TiSnAs2S2 (Imm2)

This crystal was derived from TiSnAs2Te2 (Imm2; itself made from TiAsTe by substitution) by replacing Te by S.

PBE: plane-wave DFT (GPAW), gave the structure
MACE-MPA-0: machine-learned potential, relaxed for itself

Computing times, on virtual CPUs of a shared server
Method | k-points | One run
PBE (GPAW) | 11×11×11 | 3.6 min on 8 CPUs
r2SCAN+rVV10 (VASP) | 11×11×11 | not given
MACE-MPA-0 | n/a | under 1 s on 1 CPU
One run is the wall time to compute the 6-atom cell from scratch, at fixed geometry with those k-points, plus any analysis of its bands, orbitals and charges, which differs between methods.

A machine-learned potential finds that this structure, once disturbed, distorts and gains at least 33 meV per atom. The density of states is a broadened average over interpolated bands, and can be 20% or more from the value at the Fermi level itself. The formation energy's elemental references include the S8 molecule.

data_TiSnAs2S2
_symmetry_space_group_name_H-M 'Imm2'
_symmetry_Int_Tables_number 44
_cell_length_a 3.422
_cell_length_b 5.23
_cell_length_c 13.649
_cell_angle_alpha 90
_cell_angle_beta 90
_cell_angle_gamma 90
loop_
_atom_site_label
_atom_site_fract_x
_atom_site_fract_y
_atom_site_fract_z
Ti1 0 0 0.1498
As1 0 0.2554 0.519
Sn1 0 0 0.8426
S1 0 0.5 0.1959
S2 0.5 0 0.2737

Formation energy (eV/atom): PBE gives −0.421, MACE-MPA-0 gives −0.479
Volume per atom (Å³): PBE gives 20.36, MACE-MPA-0 gives 22.61
Density of states at E_F (states/eV per atom): PBE gives 0.54

It has no band gap in PBE, and the states at the Fermi level are mainly As p, Ti d and S p.

At 0 K, MACE-MPA-0 finds it unstable, with imaginary vibration at the zone centre (down to 49i cm⁻¹).